Relaxed structures: TaMoIr2

In TaMoIr2, every Ir atom was replaced by Co, Pt or Au. Each began in the structure of TaMoIr2, and the atoms and the lattice relaxed within its symmetry.

TaMoIr2 (Pmmm), relaxed in PBEsol:
{"group": "Pmmm", "cell": {"a": 2.793, "b": 3.876, "c": 5.565}, "sites": [["Ir", "2t", 0.5, 0.5, 0.2559], ["Mo", "1c", 0, 0, 0.5], ["Ta", "1a", 0, 0, 0]]}

TaMoCo2 (Pmmm), relaxed in r2SCAN:
{"group": "Pmmm", "cell": {"a": 2.706, "b": 3.645, "c": 5.37}, "sites": [["Co", "2t", 0.5, 0.5, 0.2577], ["Mo", "1c", 0, 0, 0.5], ["Ta", "1a", 0, 0, 0]]}

TaMoPt2 (Pmmm), relaxed in PBEsol:
{"group": "Pmmm", "cell": {"a": 2.748, "b": 4.076, "c": 5.495}, "sites": [["Mo", "1c", 0, 0, 0.5], ["Pt", "2t", 0.5, 0.5, 0.254], ["Ta", "1a", 0, 0, 0]]}

TaMoAu2 (Pmmm), relaxed in PBEsol:
{"group": "Pmmm", "cell": {"a": 2.775, "b": 4.263, "c": 5.532}, "sites": [["Au", "2t", 0.5, 0.5, 0.2532], ["Mo", "1c", 0, 0, 0.5], ["Ta", "1a", 0, 0, 0]]}

TaMoAu2 (Pmmm), held on the lattice of TaMoIr2, relaxed in r2SCAN:
{"group": "Pmmm", "cell": {"a": 2.81, "b": 3.889, "c": 5.591}, "sites": [["Au", "2t", 0.5, 0.5, 0.2543], ["Mo", "1c", 0, 0, 0.5], ["Ta", "1a", 0, 0, 0]]}

TaMoAu2 (Pmmm), held on the lattice of TaMoIr2, relaxed in PBEsol:
{"group": "Pmmm", "cell": {"a": 2.793, "b": 3.876, "c": 5.565}, "sites": [["Au", "2t", 0.5, 0.5, 0.2544], ["Mo", "1c", 0, 0, 0.5], ["Ta", "1a", 0, 0, 0]]}
